LiRuNiGa (F-43m)

LiRuNiGa was modelled from MgIrNiGa (F-43m) by replacing Mg by Li, then replacing Ir by Ru.

The geometry is from r2SCAN (VASP, 520 eV cutoff) under symmetry constraints. Single-point runs followed with the hybrid HSE06 (VASP) and RPA@r2SCAN (VASP). Values from PBEsol (VASP) follow a separate relaxation.

Computing times, on virtual CPUs of a shared AMD EPYC server
Method | k-points | One run
r2SCAN (VASP) | 10×10×10 | not given
r2SCAN (GPAW) | 10×10×10 | 1.8 min on 2 CPUs
PBEsol (VASP) | 10×10×10 | not given
M11-L (VASP) | 10×10×10 | not given
SCAN (GPAW) | 10×10×10 | 88 s on 2 CPUs
HSE06 (VASP) | 10×10×10 | not given
RPA@r2SCAN (VASP) | n/a | not given
PBEsol+DMFT (w2dynamics) | 18×18×18 | not given
One run is the wall time to compute the 4-atom cell from scratch, at fixed geometry with those k-points, plus any analysis of its bands, orbitals and charges, which differs between methods. HSE06 (VASP) takes its exact exchange from every second k-point along each axis. The RPA's time for a cell covers about twenty starts of its program, on the primitive cell and several k-meshes, which count as one run. DMFT's k-points and times are for primitive cells, which can have fewer atoms, and one run covers its bands and all the iterations of its loop.

The properties listed below are for a state with no moment on Ni. The RPA's numerical error is about 5 meV per atom in a crystal with a clear gap and 15 in one without, or at times three times that, so it doesn't resolve smaller differences. Its formation energies count from magnetic elements whose own energies can be 0.1 to 0.2 eV per atom off. HSE06 tends to make a metal's bands too wide and its moments too large, so a GGA is often nearer to measurement. The density of states is a broadened average over interpolated bands, and can be 20% or more from the value at the Fermi level itself.

Cubic, F-43m (No. 216), with a = 5.782 Å
Li 4a (0, 0, 0)
Ni 4c (1/4, 1/4, 1/4)
Ga 4b (0, 0, 1/2)
Ru 4d (1/4, 1/4, 3/4)

Property | r2SCAN | HSE06 | PBEsol | RPA@r2SCAN
Formation energy (eV/atom) | −0.167 | n/a | −0.138 | −0.162
Volume per atom (Å³) | 12.08 | n/a | 11.93 | n/a
Density of states within 0.4 eV of E_F (states/eV per atom) | 0.80 | 0.47 | 0.96 | n/a

It has no band gap in r2SCAN, and the states at the Fermi level are mainly Ru d and Ni d. It has none in HSE06 either. Dynamical mean-field theory (PBEsol+DMFT in w2dynamics; U = 8.5 eV and J = 0.93 eV on Ni d; U = 4.7 eV and J = 0.62 eV on Ru d) describes the paramagnet at 600 K. Such results depend on U and J. The paramagnet is a Fermi liquid. It has a mass enhancement of 1.3 and no large unscreened d moment.

At 0 K, the machine-learned potential SevenNet-l3i5 finds no imaginary vibration in a supercell of 32 atoms.